Relaxed structures: SrTeF6

In SrTeF6, every Sr atom was replaced by Ca or Ba. Each began in the structure of SrTeF6, and the atoms and the lattice relaxed within its symmetry.

SrTeF6 (C2/m), relaxed in PBEsol (Quantum ESPRESSO):
{"group": "C2/m", "cell": {"a": 10.972, "b": 6.364, "c": 6.333, "beta": 125.25}, "sites": [["F", "4i", 0.2334, 0.5, 0.7662], ["F", "8j", 0.0164, 0.2665, 0.2829], ["Sr", "2a", 0, 0, 0], ["Te", "2d", 0, 0.5, 0.5]]}

SrTeF6 (C2/m), relaxed in r2SCAN (VASP):
{"group": "C2/m", "cell": {"a": 10.716, "b": 6.36, "c": 6.189, "beta": 125.08}, "sites": [["F", "4i", 0.2299, 0.5, 0.6491], ["F", "8j", 0.0401, 0.2693, 0.7699], ["Sr", "2a", 0, 0, 0], ["Te", "2d", 0, 0.5, 0.5]]}

CaTeF6 (C2/m), relaxed in r2SCAN (VASP):
{"group": "C2/m", "cell": {"a": 10.255, "b": 6.133, "c": 5.911, "beta": 125.14}, "sites": [["Ca", "2a", 0, 0, 0], ["F", "4i", 0.2385, 0.5, 0.6444], ["F", "8j", 0.0468, 0.2609, 0.7855], ["Te", "2d", 0, 0.5, 0.5]]}

BaTeF6 (C2/m), relaxed in r2SCAN (VASP):
{"group": "C2/m", "cell": {"a": 11.411, "b": 6.596, "c": 6.591, "beta": 125.23}, "sites": [["Ba", "2a", 0, 0, 0], ["F", "4i", 0.2224, 0.5, 0.7362], ["F", "8j", 0.007, 0.2775, 0.2845], ["Te", "2d", 0, 0.5, 0.5]]}

CaTeF6 (Immm), held on the lattice of SrTeF6, relaxed in PBEsol (Quantum ESPRESSO):
{"group": "Immm", "cell": {"a": 6.332, "b": 6.363, "c": 8.956}, "sites": [["Ca", "2a", 0, 0, 0], ["F", "4i", 0, 0, 0.2624], ["F", "8n", 0.2373, 0.2369, 0.5], ["Te", "2c", 0, 0, 0.5]]}

CaTeF6 (started in Immm), held on the lattice of SrTeF6, relaxed in r2SCAN (VASP):
{"group": "C2/m", "cell": {"a": 10.918, "b": 6.353, "c": 6.304, "beta": 125.23}, "sites": [["Ca", "2a", 0, 0, 0], ["F", "4i", 0.2355, 0.5, 0.7355], ["F", "8j", 0, 0.2655, 0.2648], ["Te", "2d", 0, 0.5, 0.5]]}
